Crystal record: Y5Sc3As8 (R-3m)

The starting structure is a calculated one from the Alexandria database (agm005711138).

Method
r2SCAN: meta-GGA DFT (VASP), gave the structure
PBEsol: plane-wave DFT (VASP), relaxed for itself
PET-OMAD-S: machine-learned potential, relaxed for itself

Computing times, on virtual CPUs of a shared Intel Xeon server
Method | k-points | One run
r2SCAN (VASP) | 4×4×4 | 3.5 min on 4 CPUs
PBEsol (VASP) | 4×4×4 | 3.5 min on 2 CPUs
mBJ (VASP) | 4×4×4 | 30 min on 2 CPUs
HSE06 (VASP) | 2×2×2 | 4.8 min on 16 CPUs
N12-SX (VASP) | 2×2×2 | 5.7 min on 16 CPUs
PET-OMAD-S | n/a | under 1 s on 1 CPU
One run is the wall time to compute the 16-atom cell from scratch, at fixed geometry with those k-points, plus any analysis of its bands, orbitals and charges, which differs between methods. Semilocal runs correct the energies, forces and stresses of HSE06 (VASP) and N12-SX (VASP) for a coarse k-mesh, and a single run's time leaves them out.

Structure
The crystal is trigonal (R-3m). Its primitive cell in POSCAR format:
Y5Sc3As8
1.0
4.034 2.329 6.5807
-4.034 2.329 6.5807
0 -4.658 6.5807
Sc As Y
3 8 5
Direct
0.5 0.5 0
0 0.5 0.5
0.5 0 0.5
0.2548 0.2548 0.2548
0.7452 0.7452 0.7452
0.75 0.2596 0.75
0.25 0.7404 0.25
0.75 0.75 0.2596
0.25 0.25 0.7404
0.2596 0.75 0.75
0.7404 0.25 0.25
0 0 0
0.5 0.5 0.5
0 0 0.5
0.5 0 0
0 0.5 0

Properties
Formation energy (eV/atom): r2SCAN gives −1.735, PBEsol gives −1.501, PET-OMAD-S gives −1.510
Volume per atom (Å³): r2SCAN gives 23.19, PBEsol gives 22.31, PET-OMAD-S gives 22.28
Bulk modulus (GPa): r2SCAN gives 84, PBEsol gives 86, PET-OMAD-S gives 79
Shear modulus (GPa): r2SCAN gives 57, PBEsol gives 53, PET-OMAD-S gives 51
Debye temperature from elasticity (K): r2SCAN gives 381, PBEsol gives 366, PET-OMAD-S gives 357

It has no band gap in r2SCAN. It has none in HSE06 or N12-SX either. LDA in the program GPAW has no result, as it didn't converge within the allowed steps.

Stability
At 0 K, PET-OMAD-S finds no imaginary vibration at the zone centre.